Crystal record: HgZnSeTe (Cc)

This crystal was built from CdZnSeTe (Cc) by replacing Cd by Hg.

We optimised the atoms and lattice with plane-wave PBEsol in VASP, keeping the symmetry. For comparison we relaxed it with the machine-learned potential PET-OMAD-S and r2SCAN (VASP).

Computing times, on virtual CPUs of a shared Intel Xeon server
Method | k-points | One run
PBEsol (VASP) | 5×5×5 | 4 min on 1 CPU
r2SCAN (VASP) | 5×5×5 | 3.3 min on 6 CPUs
PET-OMAD-S | n/a | under 1 s on 1 CPU
One run is the wall time to compute the 8-atom cell from scratch, at fixed geometry with those k-points, plus any analysis of its bands, orbitals and charges, which differs between methods.

Spin-orbit coupling is left out of the properties listed below, though the crystal holds Hg and Te.

The crystal is monoclinic (Cc). Its primitive cell in fractional coordinates:
a, b, c = 6.103, 6.103, 7.387 Å; α, β, γ = 114.04°, 114.04°, 89.98°
Zn 0.6309 0.4121 0.4994
Zn 0.4121 0.6309 0.9994
Se 0.7349 0.5087 0.249
Se 0.5087 0.7349 0.749
Hg 0.8718 0.1289 0.0004
Hg 0.1289 0.8718 0.5004
Te 0.0093 0.2923 0.7512
Te 0.2923 0.0093 0.2512

Zn has 2 Se at 2.45 and 2 Te at 2.63 Å; Hg has 2 Se at 2.68 to 2.69 and 2 Te at 2.79 to 2.80 Å.

Property | Method and value
Band gap (eV) | PBEsol gives 0.00, r2SCAN gives 0.41
Formation energy (eV/atom) | PBEsol gives −0.340, PET-OMAD-S gives −0.341, r2SCAN gives −0.448
Volume per atom (Å³) | PBEsol gives 28.12, PET-OMAD-S gives 28.05, r2SCAN gives 28.73
Bulk modulus (GPa) | PET-OMAD-S gives 50
Harmonic-mean electron mass (m_e) | r2SCAN gives 0.043
Harmonic-mean hole mass (m_e) | r2SCAN gives 0.10

It has no band gap in PBEsol.

At 0 K, PET-OMAD-S finds no imaginary vibration in a supercell of 64 atoms.